Relaxed structures: C22H18Cl2N2Pd

Hydrostatic pressure was applied to C22H18Cl2N2Pd. The atoms and the lattice relaxed at each pressure.

C22H18Cl2N2Pd (P-1), relaxed in r2SCAN+D3(BJ) (doubtful: two programs disagree under rVV10):
{"group": "P-1", "cell": {"a": 6.495, "b": 7.045, "c": 10.669, "alpha": 72.86, "beta": 88.32, "gamma": 76.09}, "sites": [["C", "2i", 0.1065, 0.1663, 0.5627], ["C", "2i", 0.137, 0.2893, 0.439], ["C", "2i", 0.2069, 0.6311, 0.2074], ["C", "2i", 0.2692, 0.0929, 0.6593], ["C", "2i", 0.3321, 0.3394, 0.41], ["C", "2i", 0.3698, 0.4728, 0.2811], ["C", "2i", 0.3955, 0.4102, 0.8874], ["C", "2i", 0.4285, 0.5471, 0.7703], ["C", "2i", 0.4351, 0.7451, 0.047], ["C", "2i", 0.4645, 0.1403, 0.6315], ["C", "2i", 0.495, 0.2626, 0.5079], ["Cl", "2i", 0.0777, 0.1853, 0.1316], ["H", "2i", 0.0113, 0.3428, 0.3632], ["H", "2i", 0.0432, 0.8759, 0.4151], ["H", "2i", 0.0469, 0.6575, 0.2412], ["H", "2i", 0.2415, 0.4241, 0.9301], ["H", "2i", 0.2417, 0.9983, 0.7555], ["H", "2i", 0.2981, 0.6719, 0.7199], ["H", "2i", 0.3549, 0.696, 0.5127], ["H", "2i", 0.407, 0.9193, 0.2943], ["H", "2i", 0.4538, 0.8558, 0.9553], ["N", "2i", 0.24, 0.7632, 0.0942], ["Pd", "1a", 0, 0, 0]]}

C22H18Cl2N2Pd (P-1), relaxed in rVV10 (doubtful: two programs disagree under rVV10):
{"group": "P-1", "cell": {"a": 6.485, "b": 7.088, "c": 10.657, "alpha": 73.28, "beta": 88.48, "gamma": 76.3}, "sites": [["C", "2i", 0.1044, 0.1663, 0.563], ["C", "2i", 0.1359, 0.2894, 0.4392], ["C", "2i", 0.2087, 0.6294, 0.208], ["C", "2i", 0.2682, 0.0915, 0.6601], ["C", "2i", 0.3331, 0.3385, 0.4107], ["C", "2i", 0.372, 0.4713, 0.2818], ["C", "2i", 0.3906, 0.4123, 0.8868], ["C", "2i", 0.4247, 0.5489, 0.7697], ["C", "2i", 0.4399, 0.7432, 0.0476], ["C", "2i", 0.4655, 0.138, 0.6328], ["C", "2i", 0.4969, 0.2606, 0.5092], ["Cl", "2i", 0.0828, 0.1875, 0.1334], ["H", "2i", 0.0093, 0.3434, 0.363], ["H", "2i", 0.0469, 0.8753, 0.4155], ["H", "2i", 0.0475, 0.6557, 0.2419], ["H", "2i", 0.2352, 0.4263, 0.9295], ["H", "2i", 0.2402, 0.9963, 0.7563], ["H", "2i", 0.2937, 0.6737, 0.7197], ["H", "2i", 0.3511, 0.699, 0.5108], ["H", "2i", 0.4048, 0.9231, 0.2926], ["H", "2i", 0.4601, 0.8536, 0.956], ["N", "2i", 0.2427, 0.7617, 0.0946], ["Pd", "1a", 0, 0, 0]]}

C22H18Cl2N2Pd (P-1), at 2 GPa, relaxed in r2SCAN+D3(BJ):
{"group": "P-1", "cell": {"a": 6.279, "b": 6.63, "c": 10.377, "alpha": 74.77, "beta": 88.49, "gamma": 77.37}, "sites": [["C", "2i", 0.1006, 0.1593, 0.5761], ["C", "2i", 0.1311, 0.2813, 0.449], ["C", "2i", 0.2057, 0.6205, 0.2073], ["C", "2i", 0.2704, 0.0884, 0.6713], ["C", "2i", 0.3336, 0.3311, 0.4153], ["C", "2i", 0.3729, 0.4642, 0.2837], ["C", "2i", 0.3817, 0.4119, 0.8857], ["C", "2i", 0.4181, 0.5517, 0.7672], ["C", "2i", 0.4449, 0.7429, 0.0466], ["C", "2i", 0.473, 0.1353, 0.6388], ["C", "2i", 0.4963, 0.7444, 0.4881], ["Cl", "2i", 0.085, 0.1964, 0.1369], ["H", "2i", 0.0005, 0.6655, 0.6255], ["H", "2i", 0.0393, 0.6432, 0.2397], ["H", "2i", 0.0545, 0.8839, 0.398], ["H", "2i", 0.2219, 0.424, 0.928], ["H", "2i", 0.2425, 0.9959, 0.7704], ["H", "2i", 0.284, 0.676, 0.7154], ["H", "2i", 0.3404, 0.7028, 0.5122], ["H", "2i", 0.3934, 0.9236, 0.2879], ["H", "2i", 0.4662, 0.8558, 0.9536], ["N", "2i", 0.2426, 0.7563, 0.093], ["Pd", "1a", 0, 0, 0]]}

C22H18Cl2N2Pd (P-1), at 2 GPa, relaxed in rVV10:
{"group": "P-1", "cell": {"a": 6.284, "b": 6.683, "c": 10.411, "alpha": 74.98, "beta": 88.71, "gamma": 77.71}, "sites": [["C", "2i", 0.0997, 0.1596, 0.5769], ["C", "2i", 0.1304, 0.2821, 0.45], ["C", "2i", 0.207, 0.6195, 0.2083], ["C", "2i", 0.2709, 0.0871, 0.672], ["C", "2i", 0.3344, 0.331, 0.4162], ["C", "2i", 0.3742, 0.4634, 0.2846], ["C", "2i", 0.379, 0.4138, 0.885], ["C", "2i", 0.4161, 0.5531, 0.7665], ["C", "2i", 0.4479, 0.7413, 0.0475], ["C", "2i", 0.4749, 0.1332, 0.6395], ["C", "2i", 0.4944, 0.7458, 0.4872], ["Cl", "2i", 0.0886, 0.1989, 0.138], ["H", "2i", 0.0025, 0.664, 0.6244], ["H", "2i", 0.0401, 0.6424, 0.2411], ["H", "2i", 0.0565, 0.8831, 0.3975], ["H", "2i", 0.2186, 0.4265, 0.9274], ["H", "2i", 0.2431, 0.9941, 0.7711], ["H", "2i", 0.2818, 0.6775, 0.7151], ["H", "2i", 0.337, 0.7053, 0.5112], ["H", "2i", 0.3902, 0.9274, 0.2874], ["H", "2i", 0.4704, 0.8538, 0.9546], ["N", "2i", 0.2443, 0.7555, 0.094], ["Pd", "1a", 0, 0, 0]]}

C22H18Cl2N2Pd (P-1), at 4 GPa, relaxed in r2SCAN+D3(BJ):
{"group": "P-1", "cell": {"a": 6.161, "b": 6.44, "c": 10.177, "alpha": 75.89, "beta": 88.24, "gamma": 77.7}, "sites": [["C", "2i", 0.0979, 0.1556, 0.5824], ["C", "2i", 0.1285, 0.2791, 0.4539], ["C", "2i", 0.2058, 0.616, 0.207], ["C", "2i", 0.2715, 0.0846, 0.677], ["C", "2i", 0.3351, 0.3285, 0.418], ["C", "2i", 0.3726, 0.4112, 0.8858], ["C", "2i", 0.3756, 0.4614, 0.2848], ["C", "2i", 0.411, 0.5521, 0.7661], ["C", "2i", 0.4515, 0.7425, 0.0453], ["C", "2i", 0.4779, 0.1317, 0.6423], ["C", "2i", 0.4912, 0.7476, 0.486], ["Cl", "2i", 0.0884, 0.2006, 0.1406], ["H", "2i", 0.0064, 0.6663, 0.62], ["H", "2i", 0.0356, 0.6364, 0.239], ["H", "2i", 0.06, 0.8881, 0.39], ["H", "2i", 0.2093, 0.4225, 0.9281], ["H", "2i", 0.2435, 0.9924, 0.7777], ["H", "2i", 0.2747, 0.6757, 0.7136], ["H", "2i", 0.3321, 0.706, 0.5118], ["H", "2i", 0.3859, 0.9277, 0.2845], ["H", "2i", 0.474, 0.8559, 0.9512], ["N", "2i", 0.2447, 0.7532, 0.0918], ["Pd", "1a", 0, 0, 0]]}

C22H18Cl2N2Pd (P-1), at 4 GPa, relaxed in rVV10:
{"group": "P-1", "cell": {"a": 6.178, "b": 6.496, "c": 10.211, "alpha": 76.06, "beta": 88.46, "gamma": 78.03}, "sites": [["C", "2i", 0.0977, 0.1557, 0.5833], ["C", "2i", 0.1281, 0.2799, 0.4551], ["C", "2i", 0.2069, 0.6153, 0.2082], ["C", "2i", 0.2724, 0.0828, 0.6779], ["C", "2i", 0.3359, 0.3285, 0.419], ["C", "2i", 0.3708, 0.4128, 0.885], ["C", "2i", 0.3767, 0.4609, 0.2859], ["C", "2i", 0.4096, 0.5532, 0.7654], ["C", "2i", 0.4537, 0.7412, 0.0463], ["C", "2i", 0.4798, 0.1291, 0.6431], ["C", "2i", 0.4895, 0.7492, 0.485], ["Cl", "2i", 0.0912, 0.2036, 0.1413], ["H", "2i", 0.0078, 0.6646, 0.6187], ["H", "2i", 0.0366, 0.6358, 0.2405], ["H", "2i", 0.061, 0.8879, 0.3893], ["H", "2i", 0.2071, 0.4246, 0.9275], ["H", "2i", 0.2448, 0.9898, 0.7785], ["H", "2i", 0.2731, 0.6766, 0.7132], ["H", "2i", 0.3293, 0.7086, 0.5107], ["H", "2i", 0.3829, 0.9322, 0.284], ["H", "2i", 0.4773, 0.8543, 0.9522], ["N", "2i", 0.2462, 0.7527, 0.0929], ["Pd", "1a", 0, 0, 0]]}

C22H18Cl2N2Pd (P-1), at 6 GPa, relaxed in r2SCAN+D3(BJ):
{"group": "P-1", "cell": {"a": 6.085, "b": 6.319, "c": 10.006, "alpha": 76.77, "beta": 87.93, "gamma": 77.75}, "sites": [["C", "2i", 0.0962, 0.1527, 0.5863], ["C", "2i", 0.1268, 0.2783, 0.4571], ["C", "2i", 0.2061, 0.6133, 0.2065], ["C", "2i", 0.2721, 0.0808, 0.6808], ["C", "2i", 0.3361, 0.3273, 0.4198], ["C", "2i", 0.3659, 0.4101, 0.8862], ["C", "2i", 0.3777, 0.4603, 0.2855], ["C", "2i", 0.4058, 0.5514, 0.7655], ["C", "2i", 0.4564, 0.7426, 0.0439], ["C", "2i", 0.4808, 0.1283, 0.645], ["C", "2i", 0.4878, 0.7499, 0.4844], ["Cl", "2i", 0.0906, 0.2032, 0.1435], ["H", "2i", 0.01, 0.665, 0.6166], ["H", "2i", 0.0333, 0.6322, 0.2383], ["H", "2i", 0.0636, 0.8916, 0.3852], ["H", "2i", 0.1999, 0.4205, 0.9284], ["H", "2i", 0.2441, 0.988, 0.7826], ["H", "2i", 0.2678, 0.6741, 0.7123], ["H", "2i", 0.3267, 0.7082, 0.5111], ["H", "2i", 0.3816, 0.9316, 0.2818], ["H", "2i", 0.4799, 0.8562, 0.9488], ["N", "2i", 0.2466, 0.7513, 0.0906], ["Pd", "1a", 0, 0, 0]]}

C22H18Cl2N2Pd (P-1), at 6 GPa, relaxed in rVV10:
{"group": "P-1", "cell": {"a": 6.107, "b": 6.374, "c": 10.041, "alpha": 76.93, "beta": 88.16, "gamma": 78.08}, "sites": [["C", "2i", 0.0966, 0.1524, 0.5874], ["C", "2i", 0.1269, 0.2791, 0.4584], ["C", "2i", 0.2073, 0.6128, 0.208], ["C", "2i", 0.2736, 0.0785, 0.6817], ["C", "2i", 0.3371, 0.3274, 0.421], ["C", "2i", 0.3645, 0.4114, 0.8854], ["C", "2i", 0.3788, 0.4601, 0.2868], ["C", "2i", 0.4046, 0.5521, 0.7646], ["C", "2i", 0.4583, 0.7415, 0.0449], ["C", "2i", 0.483, 0.1256, 0.6458], ["C", "2i", 0.486, 0.7514, 0.4833], ["Cl", "2i", 0.0927, 0.2065, 0.1441], ["H", "2i", 0.011, 0.6634, 0.615], ["H", "2i", 0.0344, 0.6318, 0.2401], ["H", "2i", 0.0637, 0.892, 0.3843], ["H", "2i", 0.1983, 0.4224, 0.9279], ["H", "2i", 0.2461, 0.9847, 0.7834], ["H", "2i", 0.2664, 0.6744, 0.7117], ["H", "2i", 0.324, 0.7107, 0.5099], ["H", "2i", 0.3783, 0.9364, 0.2814], ["H", "2i", 0.4825, 0.8548, 0.9498], ["N", "2i", 0.2479, 0.7511, 0.0918], ["Pd", "1a", 0, 0, 0]]}
